Relaxed structures: TaMnGe

In TaMnGe, one Ta atom in 9 was replaced by Zr, Nb or W. All runs used one cell of 27 atoms, in which the atoms and the lattice relaxed.

Zr substituting for Ta in TaMnGe (P-62m), 1 in 9, spin-polarized, relaxed in PBEsol (doubtful):
27
Lattice="-6.4636 -0.0068 -3.5405 3.2377 5.5943 -3.5405 3.2248 -5.5856 -3.5385" pbc="T T T"
Mn -0.795 -1.374 -8.9
Mn 1.588 0.001 -8.9
Mn -0.798 1.383 -8.732
Ta -1.873 -3.259 -7.093
Ta 1.343 -2.325 -7.079
Ge 0.03 -0.051 -7.081
Ta -2.641 -0.009 -7.065
Ta 3.759 -0.008 -7.093
Ta 1.328 2.283 -7.065
Ta -1.931 3.345 -7.084
Ge -0.026 -3.736 -5.321
Ge -3.217 -1.867 -5.283
Ge 3.249 -1.846 -5.321
Mn -0.812 -1.384 -5.318
Mn -4.868 0.013 -5.254
Mn 1.605 0.011 -5.318
Mn -0.79 1.368 -5.318
Ge -3.224 1.863 -5.325
Ge 3.226 1.853 -5.283
Ge -0.002 3.724 -5.325
Mn 2.423 4.222 -5.254
Ge 3.165 -5.481 -3.537
Zr 1.352 -2.341 -3.535
Ta -2.648 0 -3.544
Ge 0.02 -0.034 -3.539
Ta 1.324 2.293 -3.544
Mn -0.801 1.387 -1.873

Nb substituting for Ta in TaMnGe (P-62m), 1 in 9, spin-polarized, relaxed in PBEsol (doubtful):
27
Lattice="-6.4275 0.0084 -3.5442 3.2065 5.5705 -3.5442 3.2209 -5.5787 -3.544" pbc="T T T"
Mn -0.793 -1.375 -8.864
Mn 1.587 -0.001 -8.864
Mn -0.794 1.375 -8.845
Ta -1.881 -3.268 -7.087
Ta 1.328 -2.3 -7.087
Ta -2.654 0.009 -7.088
Ge 0.004 -0.006 -7.088
Ta 3.771 -0.005 -7.087
Ta 1.32 2.303 -7.088
Ta -1.898 3.288 -7.089
Ge 0.003 -3.716 -5.314
Ge -3.214 -1.85 -5.316
Ge 3.217 -1.861 -5.314
Mn -0.799 -1.377 -5.328
Mn 1.592 0.003 -5.328
Mn -0.793 1.374 -5.306
Ge -3.218 1.865 -5.317
Ge 3.209 1.858 -5.316
Ge -0.006 3.719 -5.317
Ge 3.216 -5.57 -3.541
Nb 1.335 -2.311 -3.545
Ta -2.647 0.007 -3.545
Ge 0.017 -0.03 -3.548
Ta 1.317 2.296 -3.545
Mn -0.797 -1.374 -1.758
Mn 1.589 0.003 -1.758
Mn -0.791 1.37 -1.797

W substituting for Ta in TaMnGe (P-62m), 1 in 9, spin-polarized, relaxed in PBEsol (doubtful):
27
Lattice="-6.3934 0.0194 -3.5569 3.1799 5.5466 -3.5569 3.2135 -5.5659 -3.5568" pbc="T T T"
Mn -0.791 -1.37 -8.875
Mn 1.582 0 -8.875
Mn -0.788 1.365 -8.933
Ta -1.881 -3.261 -7.107
Ta 1.322 -2.289 -7.121
Ta -2.656 0.016 -7.12
Ge -0.007 0.012 -7.113
Ta 3.765 -0.001 -7.107
Ta 1.315 2.308 -7.12
Ta -1.875 3.247 -7.104
Ge -3.187 5.519 -7.112
Ge 0.021 -3.695 -5.328
Ge 3.189 -1.866 -5.328
Ge -3.204 -1.839 -5.347
Mn -0.787 -1.369 -5.338
Mn 1.579 -0.003 -5.338
Mn -0.793 1.373 -5.327
Ge -3.213 1.859 -5.329
Ge 3.195 1.855 -5.347
Ge -0.004 3.713 -5.329
W 1.318 -2.283 -3.558
Ta -2.649 0.013 -3.555
Ge 0.007 -0.011 -3.562
Ta 1.314 2.3 -3.555
Mn -0.776 -1.372 -1.796
Mn 1.576 -0.014 -1.796
Mn -0.786 1.361 -1.747
